Relaxed structures: BaMnN3

In BaMnN3, every Mn atom was replaced by Tc or Re. Each began in the structure of BaMnN3, and the atoms and the lattice relaxed within its symmetry.

BaMnN3 (Cmcm), relaxed in r2SCAN (our DFT code):
{"group": "Cmcm", "cell": {"a": 4.163, "b": 12.464, "c": 5.645}, "sites": [["Ba", "4c", 0, 0.3683, 0.75], ["Mn", "4c", 0, 0.0823, 0.75], ["N", "4a", 0, 0, 0], ["N", "8g", 0.152, 0.3305, 0.25]]}

BaMnN3 (Cmcm), relaxed in MS-PBEl (VASP):
{"group": "Cmcm", "cell": {"a": 4.188, "b": 12.571, "c": 5.683}, "sites": [["Ba", "4c", 0, 0.3695, 0.75], ["Mn", "4c", 0, 0.0829, 0.75], ["N", "4a", 0, 0, 0], ["N", "8g", 0.1524, 0.3296, 0.25]]}

BaMnN3 (Cmcm), relaxed in r2SCAN+rVV10 (our DFT code):
{"group": "Cmcm", "cell": {"a": 4.153, "b": 12.392, "c": 5.619}, "sites": [["Ba", "4c", 0, 0.369, 0.75], ["Mn", "4c", 0, 0.0832, 0.75], ["N", "4a", 0, 0, 0], ["N", "8g", 0.1523, 0.3292, 0.25]]}

BaMnN3 (Cmcm), relaxed in HSE06 (our DFT code):
{"group": "Cmcm", "cell": {"a": 4.125, "b": 12.451, "c": 5.641}, "sites": [["Ba", "4c", 0, 0.367, 0.75], ["Mn", "4c", 0, 0.0811, 0.75], ["N", "4a", 0, 0, 0], ["N", "8g", 0.1519, 0.3315, 0.25]]}

BaMnN3 (Cmcm), relaxed in HISS+SOC (our DFT code):
{"group": "Cmcm", "cell": {"a": 4.062, "b": 12.536, "c": 5.654}, "sites": [["Ba", "4c", 0, 0.3642, 0.75], ["Mn", "4c", 0, 0.0802, 0.75], ["N", "4a", 0, 0, 0], ["N", "8g", 0.1539, 0.3312, 0.25]]}

BaTcN3 (Cmcm), relaxed in PBEsol (our DFT code):
{"group": "Cmcm", "cell": {"a": 4.258, "b": 12.907, "c": 5.742}, "sites": [["Ba", "4c", 0, 0.3687, 0.75], ["N", "4a", 0, 0, 0], ["N", "8g", 0.149, 0.3148, 0.25], ["Tc", "4c", 0, 0.0913, 0.75]]}

BaTcN3 (Cmcm), relaxed in MS-PBEl (VASP):
{"group": "Cmcm", "cell": {"a": 4.285, "b": 13.149, "c": 5.85}, "sites": [["Ba", "4c", 0, 0.3657, 0.75], ["N", "4a", 0, 0, 0], ["N", "8g", 0.1504, 0.3181, 0.25], ["Tc", "4c", 0, 0.0882, 0.75]]}

BaTcN3 (Cmcm), relaxed in r2SCAN+rVV10 (our DFT code):
{"group": "Cmcm", "cell": {"a": 4.247, "b": 13.034, "c": 5.779}, "sites": [["Ba", "4c", 0, 0.3674, 0.75], ["N", "4a", 0, 0, 0], ["N", "8g", 0.1498, 0.3154, 0.25], ["Tc", "4c", 0, 0.0901, 0.75]]}

BaTcN3 (Cmcm), relaxed in HSE06 (our DFT code):
{"group": "Cmcm", "cell": {"a": 4.248, "b": 13.019, "c": 5.807}, "sites": [["Ba", "4c", 0, 0.3657, 0.75], ["N", "4a", 0, 0, 0], ["N", "8g", 0.1488, 0.319, 0.25], ["Tc", "4c", 0, 0.0884, 0.75]]}

BaTcN3 (Cmcm), relaxed in HISS+SOC (our DFT code):
{"group": "Cmcm", "cell": {"a": 4.215, "b": 13.04, "c": 5.796}, "sites": [["Ba", "4c", 0, 0.3628, 0.75], ["N", "4a", 0, 0, 0], ["N", "8g", 0.1497, 0.3202, 0.25], ["Tc", "4c", 0, 0.0874, 0.75]]}

BaReN3 (Cmcm), relaxed in PBEsol (our DFT code):
{"group": "Cmcm", "cell": {"a": 4.227, "b": 13.096, "c": 5.721}, "sites": [["Ba", "4c", 0, 0.3663, 0.75], ["N", "4a", 0, 0, 0], ["N", "8g", 0.1522, 0.3147, 0.25], ["Re", "4c", 0, 0.0917, 0.75]]}

BaReN3 (Cmcm), relaxed in MS-PBEl (VASP):
{"group": "Cmcm", "cell": {"a": 4.263, "b": 13.324, "c": 5.837}, "sites": [["Ba", "4c", 0, 0.3655, 0.75], ["N", "4a", 0, 0, 0], ["N", "8g", 0.1528, 0.3165, 0.25], ["Re", "4c", 0, 0.0896, 0.75]]}

BaReN3 (Cmcm), relaxed in r2SCAN+rVV10 (our DFT code):
{"group": "Cmcm", "cell": {"a": 4.217, "b": 13.212, "c": 5.752}, "sites": [["Ba", "4c", 0, 0.365, 0.75], ["N", "4a", 0, 0, 0], ["N", "8g", 0.1533, 0.3157, 0.25], ["Re", "4c", 0, 0.0904, 0.75]]}

BaReN3 (Cmcm), relaxed in HSE06 (our DFT code):
{"group": "Cmcm", "cell": {"a": 4.238, "b": 13.187, "c": 5.774}, "sites": [["Ba", "4c", 0, 0.364, 0.75], ["N", "4a", 0, 0, 0], ["N", "8g", 0.1516, 0.3192, 0.25], ["Re", "4c", 0, 0.0896, 0.75]]}

BaReN3 (Cmcm), relaxed in HISS+SOC (our DFT code):
{"group": "Cmcm", "cell": {"a": 4.221, "b": 13.188, "c": 5.756}, "sites": [["Ba", "4c", 0, 0.3614, 0.75], ["N", "4a", 0, 0, 0], ["N", "8g", 0.1522, 0.3206, 0.25], ["Re", "4c", 0, 0.089, 0.75]]}

BaReN3 (Cmcm), held on the lattice of BaMnN3, relaxed in r2SCAN (our DFT code):
{"group": "Cmcm", "cell": {"a": 4.163, "b": 12.465, "c": 5.646}, "sites": [["Ba", "4c", 0, 0.3748, 0.75], ["N", "4a", 0, 0, 0], ["N", "8g", 0.1534, 0.306, 0.25], ["Re", "4c", 0, 0.0964, 0.75]]}

BaReN3 (Cmcm), held on the lattice of BaMnN3, relaxed in PBEsol (our DFT code):
{"group": "Cmcm", "cell": {"a": 4.166, "b": 12.28, "c": 5.583}, "sites": [["Ba", "4c", 0, 0.3776, 0.75], ["N", "4a", 0, 0, 0], ["N", "8g", 0.1525, 0.3032, 0.25], ["Re", "4c", 0, 0.0989, 0.75]]}

BaReN3 (Cmcm), held on the lattice of BaMnN3, relaxed in MS-PBEl (VASP):
{"group": "Cmcm", "cell": {"a": 4.188, "b": 12.571, "c": 5.683}, "sites": [["Ba", "4c", 0, 0.3757, 0.75], ["N", "4a", 0, 0, 0], ["N", "8g", 0.1535, 0.3052, 0.25], ["Re", "4c", 0, 0.0965, 0.75]]}

BaReN3 (Cmcm), held on the lattice of BaMnN3, relaxed in r2SCAN+rVV10 (our DFT code):
{"group": "Cmcm", "cell": {"a": 4.153, "b": 12.394, "c": 5.619}, "sites": [["Ba", "4c", 0, 0.3761, 0.75], ["N", "4a", 0, 0, 0], ["N", "8g", 0.1535, 0.3045, 0.25], ["Re", "4c", 0, 0.0974, 0.75]]}

BaReN3 (Cmcm), held on the lattice of BaMnN3, relaxed in HSE06 (our DFT code):
{"group": "Cmcm", "cell": {"a": 4.124, "b": 12.453, "c": 5.641}, "sites": [["Ba", "4c", 0, 0.3742, 0.75], ["N", "4a", 0, 0, 0], ["N", "8g", 0.1535, 0.307, 0.25], ["Re", "4c", 0, 0.096, 0.75]]}

BaReN3 (Cmcm), held on the lattice of BaMnN3, relaxed in HISS+SOC (our DFT code):
{"group": "Cmcm", "cell": {"a": 4.063, "b": 12.536, "c": 5.653}, "sites": [["Ba", "4c", 0, 0.3715, 0.75], ["N", "4a", 0, 0, 0], ["N", "8g", 0.1553, 0.3084, 0.25], ["Re", "4c", 0, 0.0943, 0.75]]}
